Relaxed structures: Cd2SSe

One point defect at a time was put into Cd2SSe: S vacancy; Se vacancy; Se interstitial. The perfect cell has 36 atoms. Its lattice was held, and the atoms relaxed.

A neutral S vacancy in Cd2SSe (P3m1), 36-atom cell, relaxed in PBE:
{"group": "R3m", "cell": {"a": 12.861, "c": 20.997}, "sites": [["Cd", "3a", 0, 0, 0.2181], ["Cd", "3a", 0, 0, 0.5553], ["Cd", "3a", 0, 0, 0.8411], ["Cd", "9b", 0.1098, 0.2196, 0.0536], ["Cd", "9b", 0.1104, 0.5552, 0.3983], ["Cd", "9b", 0.1107, 0.2215, 0.394], ["Cd", "18c", 0.0011, 0.336, 0.5554], ["S", "3a", 0, 0, 0.0957], ["S", "3a", 0, 0, 0.433], ["S", "18c", 0.0022, 0.3336, 0.0981], ["Se", "9b", 0.1028, 0.2055, 0.9243], ["Se", "9b", 0.1106, 0.2212, 0.6032], ["Se", "9b", 0.1107, 0.2214, 0.266]]}

A neutral Se vacancy in Cd2SSe (P3m1), 36-atom cell, relaxed in PBE:
{"group": "R3m", "cell": {"a": 12.861, "c": 20.997}, "sites": [["Cd", "3a", 0, 0, 0.1706], ["Cd", "3a", 0, 0, 0.4958], ["Cd", "3a", 0, 0, 0.8684], ["Cd", "9b", 0.1666, 0.0833, 0.6625], ["Cd", "9b", 0.2184, 0.4368, 0.6684], ["Cd", "9b", 0.2198, 0.4397, 0.9956], ["Cd", "18c", 0.0017, 0.334, 0.1679], ["S", "9b", 0.2184, 0.1092, 0.5392], ["S", "9b", 0.2208, 0.4415, 0.5433], ["S", "9b", 0.2214, 0.4428, 0.8725], ["Se", "3a", 0, 0, 0.0406], ["Se", "3a", 0, 0, 0.3694], ["Se", "18c", 0.0169, 0.3421, 0.3732]]}

A neutral Se interstitial in Cd2SSe (P3m1), 36-atom cell, relaxed in PBE:
37
Lattice="-6.4303 -3.7125 6.999 0 7.425 6.999 -6.4303 3.7125 -6.999" pbc="T T T"
Cd -6.09 3.711 -3.419
Se -6.461 3.694 -0.808
Cd -2.336 1.096 -0.313
Cd -6.495 1.2 0.083
Cd -10.754 1.251 0.135
Cd -4.293 4.927 0.069
Cd -8.578 5.008 0.095
Cd -6.442 8.751 0.098
Se -2.435 0.152 2.197
S -1.078 1.937 2.546
S -6.49 1.299 2.639
S -4.297 4.902 2.63
S -6.376 8.721 2.65
S -10.501 1.296 2.666
S -8.553 5.035 2.662
Cd -4.313 7.382 3.265
Cd -8.555 7.53 3.422
Cd -8.506 -0.04 3.45
Cd -10.659 3.759 3.47
Cd -6.47 3.756 3.469
Cd -4.607 -0.048 3.638
Cd -2.145 3.957 3.606
Se -4.525 7.308 5.918
Se -8.606 -0.055 6.121
Se -6.501 3.632 6.137
Se -8.645 7.431 6.103
Se -4.326 0.034 6.238
Se -10.764 3.704 6.151
Se -2.192 3.792 6.237
Cd -4.412 4.945 7.107
Cd -8.604 4.957 7.053
Cd -6.516 1.175 7.193
S -8.575 4.938 9.63
S -6.358 1.315 9.715
S -4.331 4.944 9.652
Cd -6.425 3.74 10.412
Se -6.422 3.753 13.068
